Relaxed structures: HfZrGa2

The Zr and Hf atoms of HfZrGa2 were arranged in different patterns on the sites that they share. All patterns used one cell of 16 atoms with 8 of these sites, and the atoms and the lattice relaxed.

HfZrGa2 (I-4m2), relaxed in PBEsol (VASP):
{"group": "I-4m2", "cell": {"a": 3.822, "c": 20.147}, "sites": [["Ga", "4e", 0, 0, 0.166], ["Ga", "4f", 0, 0.5, 0.0853], ["Hf", "4e", 0, 0, 0.3024], ["Zr", "4f", 0, 0.5, 0.5535]]}

HfZrGa2 (P21/c), relaxed in PBEsol (VASP):
{"group": "P2_1/c", "cell": {"a": 5.405, "b": 5.405, "c": 10.432, "beta": 105.03}, "sites": [["Ga", "4e", 0.0856, 0.6249, 0.42], ["Ga", "4e", 0.4163, 0.6251, 0.0814], ["Hf", "4e", 0.4466, 0.1252, 0.1439], ["Zr", "4e", 0.0524, 0.1248, 0.3555]]}

HfZrGa2 (C2), relaxed in PBEsol (VASP):
{"group": "C2", "cell": {"a": 20.15, "b": 5.405, "c": 5.405, "beta": 90.0}, "sites": [["Ga", "4c", 0.0843, 0.2509, 0.7492], ["Ga", "4c", 0.085, 0.7503, 0.2507], ["Ga", "4c", 0.165, 0.5, 0.0001], ["Ga", "4c", 0.1657, 0.0012, 0.4999], ["Hf", "4c", 0.0531, 0.2502, 0.2495], ["Hf", "4c", 0.197, 0.501, 0.5002], ["Zr", "4c", 0.0527, 0.7511, 0.7505], ["Zr", "4c", 0.1972, 0.0003, 0.9998]]}

HfZrGa2 (I41md), relaxed in r2SCAN (VASP):
{"group": "I4_1md", "cell": {"a": 3.849, "c": 20.269}, "sites": [["Ga", "4a", 0, 0, 0.0842], ["Ga", "4a", 0, 0, 0.4146], ["Hf", "4a", 0, 0, 0.9463], ["Zr", "4a", 0, 0, 0.5524]]}
